Tetragonal TiIrCu2 from first principles

This crystal was built from TiIrPt2 (P4/mmm) by replacing Pt by Cu.

Our DFT code relaxed the cell in r2SCAN, with our DFT code's soft PAW datasets, plane waves to 500 eV, Gaussian smearing of 0.1 eV. A copy was also relaxed with PBEsol (our DFT code).

Computing times, on virtual CPUs of a shared Intel Xeon server
Method | k-points | One run
r2SCAN (our DFT code) | 9×9×9 | 26 s on 1 CPU
PBEsol (our DFT code) | 9×9×9 | 31 s on 1 CPU
r2SCAN+SOC (VASP) | 9×9×9 | not given
rMS-RPBEl (VASP) | 9×9×9 | not given
SCAN (VASP) | 9×9×9 | not given
HSE06 (our DFT code) | 7×7×7 | 65 s on 2 CPUs
HSE12s (our DFT code) | 7×7×7 | 64 s on 2 CPUs
One run is the wall time to compute the 4-atom cell from scratch, at fixed geometry with those k-points, plus any analysis of its bands, orbitals and charges, which differs between methods.

The plasma energy is the unscreened one, from the bands' slopes on the Fermi surface, which was sampled on a fine grid of its own, and not on the k-mesh. It is not the plasmon's energy, which is shifted by transitions between bands. Among metals that have been measured, Drude fits to optical data mostly come within 10% of such values for simple and noble metals. They are up to about 40% lower for transition metals and their compounds, and lower still for strongly correlated ones. The mean over directions is a root mean square, and can be far from the value in any one direction: here the values in the basal plane and along c differ by a factor of up to 1.6. Spin-orbit coupling can matter with Ir: in tests on metals with 5d elements, it lowered the plasma energy by 5% typically and 17% at most. The resistivity is only the part that phonons cause in a perfect, ordered crystal, by the Boltzmann equation with harmonic phonons and no thermal expansion. In tests, half of 74 compounds measured 1.1 to 2 times r2SCAN's value, or 1.2 to 2.1 times PBEsol's, in part from their defects. A quarter measured more, carbides often several times as much, and a few about a third less than was computed. Spin-orbit coupling is left out, and can matter with Ir: in tests with Ta, W, Re, Ir and Pt, leaving it out put the resistivity 4 to 36% low. The mean over directions is the inverse of the mean conductivity, and is near a polycrystal's value.

The crystal is tetragonal (P4/mmm). Its primitive cell in JSON:
{"lattice_angstrom": [[3.6541, 0.0, 0.0], [0.0, 3.6541, 0.0], [0.0, 0.0, 3.9464]], "species": ["Ti", "Ir", "Cu", "Cu"], "fractional": [[0.0, 0.0, 0.0], [0.5, 0.5, 0.0], [0.0, 0.5, 0.5], [0.5, 0.0, 0.5]]}

Property | Method and value
Formation energy (eV/atom) | r2SCAN gives −0.328, PBEsol gives −0.299
Volume per atom (Å³) | r2SCAN gives 13.17, PBEsol gives 12.97
Resistivity from phonons at 300 K (mean over directions), in μΩ cm | r2SCAN gives 32.2, PBEsol gives 28.4
Drude plasma energy (mean over directions), in eV | r2SCAN gives 4.03, PBEsol gives 3.97

It has no band gap in r2SCAN. It has none in HSE06 or HSE12s either.

At 0 K, r2SCAN finds no imaginary vibration in a supercell of 192 atoms.